Crystal record: Au2HgSiSe4 (I-42m)

This crystal was derived from Cu2HgSiSe4 (I-42m) by replacing Cu by Au.

r2SCAN: meta-GGA DFT (our DFT code), gave the structure
r2SCAN0: hybrid DFT (VASP), relaxed for itself
PBEsol: plane-wave DFT (our DFT code), relaxed for itself

Computing times, on virtual CPUs of a shared AMD EPYC server
Method | k-points | One run
r2SCAN (our DFT code) | 6×6×6 | 91 s on 1 CPU
r2SCAN (VASP) | 6×6×6 | not given
PBEsol (our DFT code) | 6×6×6 | 56 s on 1 CPU
SCAN (GPAW) | 6×6×6 | not given
HSE06 (VASP) | 3×3×3 | not given
r2SCAN0 (VASP) | 3×3×3 | not given
One run is the wall time to compute the 8-atom cell from scratch, at fixed geometry with those k-points, plus any analysis of its bands, orbitals and charges, which differs between methods. Semilocal runs correct the energies, forces and stresses of HSE06 (VASP) and r2SCAN0 (VASP) for a coarse k-mesh, and a single run's time leaves them out.

A machine-learned potential finds that this structure, once disturbed, distorts and gains at least 58 meV per atom. Spin-orbit coupling is left out of the properties listed below, though the crystal holds Hg. r2SCAN0 is a global hybrid on r2SCAN. r2SCAN0 typically makes a semiconductor's gap 0.7 eV too wide.

The crystal is tetragonal (I-42m). Its primitive cell in JSON:
{"lattice_angstrom": [[-2.9676, 2.9676, 5.7913], [2.9676, -2.9676, 5.7913], [2.9676, 2.9676, -5.7913]], "species": ["Si", "Au", "Au", "Se", "Se", "Se", "Se", "Hg"], "fractional": [[0.5, 0.5, 0.0], [0.25, 0.75, 0.5], [0.75, 0.25, 0.5], [0.1599, 0.6008, 0.0], [0.3992, 0.3992, 0.5591], [0.6008, 0.1599, 0.0], [0.8401, 0.8401, 0.4409], [0.0, 0.0, 0.0]]}

Si has 4 Se at 2.31 Å; Hg has 4 Se at 2.73 Å; Au has 4 Se at 2.60 Å.

Method | Band gap (eV) | Formation energy (eV/atom) | Volume per atom (Å³) | Highest TO phonon at Γ (cm⁻¹)
r2SCAN | 0.00 | −0.160 | 25.50 | n/a
r2SCAN0 | 0.88 | n/a | 24.96 | n/a
PBEsol | 0.00 | −0.111 | 24.94 | 369

It has no band gap in r2SCAN. VdW-DF2 in the program VASP disagrees on the volume per atom, giving 29.38 Å³.

At 0 K, r2SCAN finds a vibration that is very soft or unstable.